LuCu2 (Fd-3m)

This crystal was built from LuIr2 (Fd-3m) by replacing Ir by Cu.

Method
Our DFT code relaxed the cell in r2SCAN, with our DFT code's soft PAW datasets, plane waves to 500 eV, Gaussian smearing of 0.1 eV. A copy was also relaxed with PBEsol (our DFT code).

Computing times, on virtual CPUs of a shared AMD EPYC server
Method | k-points | One run
r2SCAN (our DFT code) | 8×8×8 | 35 s on 1 CPU
PBEsol (our DFT code) | 8×8×8 | 22 s on 1 CPU
MS2 (VASP) | 8×8×8 | not given
rMS-RPBEl (VASP) | 8×8×8 | not given
HSE06 (our DFT code) | 7×7×7 | 42 s on 6 CPUs
One run is the wall time to compute the 6-atom cell from scratch, at fixed geometry with those k-points, plus any analysis of its bands, orbitals and charges, which differs between methods.

The plasma energy is the unscreened one, from the bands' slopes on the Fermi surface, which was sampled on a fine grid of its own, and not on the k-mesh. It is not the plasmon's energy, which is shifted by transitions between bands. Among metals that have been measured, Drude fits to optical data mostly come within 10% of such values for simple and noble metals. They are up to about 40% lower for transition metals and their compounds, and lower still for strongly correlated ones. The resistivity is only the part that phonons cause in a perfect, ordered crystal, by the Boltzmann equation with harmonic phonons and no thermal expansion. In tests, half of 74 compounds measured 1.1 to 2 times r2SCAN's value, or 1.2 to 2.1 times PBEsol's, in part from their defects. A quarter measured more, carbides often several times as much, and a few about a third less than was computed. With a mean free path under about 3 nm a real metal's resistivity begins to saturate. That is left out, and may be why PBEsol puts titanium's and vanadium's about 25% high. Vanadium's is 60% high in r2SCAN, which makes its coupling too strong. A review of the runs doubts the resistivity from phonons at 300 K (mean over directions) from r2SCAN (our DFT code), as the k-mesh, or the interpolation on it, may be too coarse.

Structure
The crystal is cubic (Fd-3m). Its primitive cell in extended XYZ format, in Å:
6
Lattice="0 3.624 3.624 3.624 0 3.624 3.624 3.624 0" pbc="T T T"
Lu 5.436 5.436 5.436
Lu 3.624 3.624 3.624
Cu 0.906 0.906 0.906
Cu 0.906 2.718 2.718
Cu 2.718 2.718 0.906
Cu 2.718 0.906 2.718

Properties
Property | r2SCAN | PBEsol
Formation energy (eV/atom) | −0.207 | −0.200
Volume per atom (Å³) | 15.87 | 15.53
Resistivity from phonons at 300 K (mean over directions), in μΩ cm | 26.5 | 41.9
Drude plasma energy (mean over directions), in eV | 5.68 | 5.34

It has no band gap in r2SCAN. It has none in HSE06 either. With denser meshes of phonons and over the Fermi surface, r2SCAN gives a resistivity from phonons at 300 K (mean over directions) of 39.2 μΩ cm.

Stability
At 0 K, r2SCAN finds no imaginary vibration in a supercell of 48 atoms.